Relaxed structures: Mg2SiO4

Biaxial strain was applied to Mg2SiO4 in the (001) plane. Positive strain is tensile. The atoms and the rest of the lattice relaxed, so that the only stress is the imposed one.

Mg2SiO4 (Fd-3m), relaxed in optPBE-vdW (VASP):
{"group": "Fd-3m", "origin": 2, "cell": {"a": 8.141}, "sites": [["Mg", "16d", 0, 0, 0.5], ["O", "32e", 0.0056, 0.0056, 0.2444], ["Si", "8a", 0.125, 0.125, 0.125]]}

Mg2SiO4 (Fd-3m), -1.2% biaxial strain in the (001) plane, relaxed in r2SCAN (our DFT code):
{"group": "I4_1/amd", "origin": 2, "cell": {"a": 5.632, "c": 8.127}, "sites": [["Mg", "8c", 0, 0, 0], ["O", "16h", 0, 0.0117, 0.2552], ["Si", "4b", 0, 0.25, 0.375]]}

Mg2SiO4 (Fd-3m), -1.2% biaxial strain in the (001) plane, relaxed in PBEsol (our DFT code):
{"group": "I4_1/amd", "origin": 2, "cell": {"a": 5.645, "c": 8.148}, "sites": [["Mg", "8c", 0, 0, 0], ["O", "16h", 0, 0.0113, 0.2548], ["Si", "4b", 0, 0.25, 0.375]]}

Mg2SiO4 (Fd-3m), -1.2% biaxial strain in the (001) plane, relaxed in optPBE-vdW (VASP):
{"group": "I4_1/amd", "origin": 2, "cell": {"a": 5.688, "c": 8.208}, "sites": [["Mg", "8c", 0, 0, 0], ["O", "16h", 0, 0.0112, 0.2549], ["Si", "4b", 0, 0.25, 0.375]]}

Mg2SiO4 (Fd-3m), -1.2% biaxial strain in the (001) plane, relaxed in optB88-vdW (CP2K):
{"group": "I4_1/amd", "origin": 2, "cell": {"a": 5.692, "c": 8.212}, "sites": [["Mg", "8c", 0, 0, 0], ["O", "16h", 0, 0.0119, 0.2551], ["Si", "4b", 0, 0.25, 0.375]]}

Mg2SiO4 (Fd-3m), -2.4% biaxial strain in the (001) plane, relaxed in r2SCAN (our DFT code):
{"group": "I4_1/amd", "origin": 2, "cell": {"a": 5.564, "c": 8.195}, "sites": [["Mg", "8c", 0, 0, 0], ["O", "16h", 0, 0.0118, 0.2545], ["Si", "4b", 0, 0.25, 0.375]]}

Mg2SiO4 (Fd-3m), -2.4% biaxial strain in the (001) plane, relaxed in PBEsol (our DFT code):
{"group": "I4_1/amd", "origin": 2, "cell": {"a": 5.576, "c": 8.217}, "sites": [["Mg", "8c", 0, 0, 0], ["O", "16h", 0, 0.0116, 0.254], ["Si", "4b", 0, 0.25, 0.375]]}

Mg2SiO4 (Fd-3m), -2.4% biaxial strain in the (001) plane, relaxed in optPBE-vdW (VASP):
{"group": "I4_1/amd", "origin": 2, "cell": {"a": 5.619, "c": 8.277}, "sites": [["Mg", "8c", 0, 0, 0], ["O", "16h", 0, 0.0114, 0.2543], ["Si", "4b", 0, 0.25, 0.375]]}

Mg2SiO4 (Fd-3m), -2.4% biaxial strain in the (001) plane, relaxed in optB88-vdW (CP2K):
{"group": "I4_1/amd", "origin": 2, "cell": {"a": 5.623, "c": 8.279}, "sites": [["Mg", "8c", 0, 0, 0], ["O", "16h", 0, 0.0123, 0.2543], ["Si", "4b", 0, 0.25, 0.375]]}

Mg2SiO4 (Fd-3m), -3.6% biaxial strain in the (001) plane, relaxed in r2SCAN (our DFT code):
{"group": "I4_1/amd", "origin": 2, "cell": {"a": 5.495, "c": 8.264}, "sites": [["Mg", "8c", 0, 0, 0], ["O", "16h", 0, 0.0121, 0.2538], ["Si", "4b", 0, 0.25, 0.375]]}

Mg2SiO4 (Fd-3m), -3.6% biaxial strain in the (001) plane, relaxed in PBEsol (our DFT code):
{"group": "I4_1/amd", "origin": 2, "cell": {"a": 5.507, "c": 8.287}, "sites": [["Mg", "8c", 0, 0, 0], ["O", "16h", 0, 0.012, 0.2532], ["Si", "4b", 0, 0.25, 0.375]]}

Mg2SiO4 (Fd-3m), -3.6% biaxial strain in the (001) plane, relaxed in optPBE-vdW (VASP):
{"group": "I4_1/amd", "origin": 2, "cell": {"a": 5.55, "c": 8.347}, "sites": [["Mg", "8c", 0, 0, 0], ["O", "16h", 0, 0.0117, 0.2535], ["Si", "4b", 0, 0.25, 0.375]]}

Mg2SiO4 (Fd-3m), -3.6% biaxial strain in the (001) plane, relaxed in AM05 (VASP):
{"group": "I4_1/amd", "origin": 2, "cell": {"a": 5.513, "c": 8.296}, "sites": [["Mg", "8c", 0, 0, 0], ["O", "16h", 0, 0.0119, 0.2533], ["Si", "4b", 0, 0.25, 0.375]]}

Mg2SiO4 (Fd-3m), -3.6% biaxial strain in the (001) plane, relaxed in r2SCAN+D3(BJ) (our DFT code):
{"group": "I4_1/amd", "origin": 2, "cell": {"a": 5.475, "c": 8.23}, "sites": [["Mg", "8c", 0, 0, 0], ["O", "16h", 0, 0.012, 0.2534], ["Si", "4b", 0, 0.25, 0.375]]}

Mg2SiO4 (Fd-3m), -3.6% biaxial strain in the (001) plane, relaxed in optB88-vdW (CP2K):
{"group": "I4_1/amd", "origin": 2, "cell": {"a": 5.554, "c": 8.347}, "sites": [["Mg", "8c", 0, 0, 0], ["O", "16h", 0, 0.0128, 0.2534], ["Si", "4b", 0, 0.25, 0.375]]}

Mg2SiO4 (Fd-3m), -3.6% biaxial strain in the (001) plane, other dimensions held, relaxed in r2SCAN (our DFT code):
{"group": "I4_1/amd", "origin": 2, "cell": {"a": 5.495, "c": 8.062}, "sites": [["Mg", "8c", 0, 0, 0], ["O", "16h", 0, 0.0111, 0.2534], ["Si", "4b", 0, 0.25, 0.375]]}

Mg2SiO4 (Fd-3m), -3.6% biaxial strain in the (001) plane, other dimensions held, relaxed in PBEsol (our DFT code):
{"group": "I4_1/amd", "origin": 2, "cell": {"a": 5.507, "c": 8.08}, "sites": [["Mg", "8c", 0, 0, 0], ["O", "16h", 0, 0.0109, 0.2529], ["Si", "4b", 0, 0.25, 0.375]]}

Mg2SiO4 (Fd-3m), -3.6% biaxial strain in the (001) plane, other dimensions held, relaxed in optPBE-vdW (VASP):
{"group": "I4_1/amd", "origin": 2, "cell": {"a": 5.55, "c": 8.142}, "sites": [["Mg", "8c", 0, 0, 0], ["O", "16h", 0, 0.0108, 0.2532], ["Si", "4b", 0, 0.25, 0.375]]}

Mg2SiO4 (Fd-3m), -3.6% biaxial strain in the (001) plane, other dimensions held, relaxed in optB88-vdW (CP2K):
{"group": "I4_1/amd", "origin": 2, "cell": {"a": 5.554, "c": 8.148}, "sites": [["Mg", "8c", 0, 0, 0], ["O", "16h", 0, 0.0117, 0.2533], ["Si", "4b", 0, 0.25, 0.375]]}
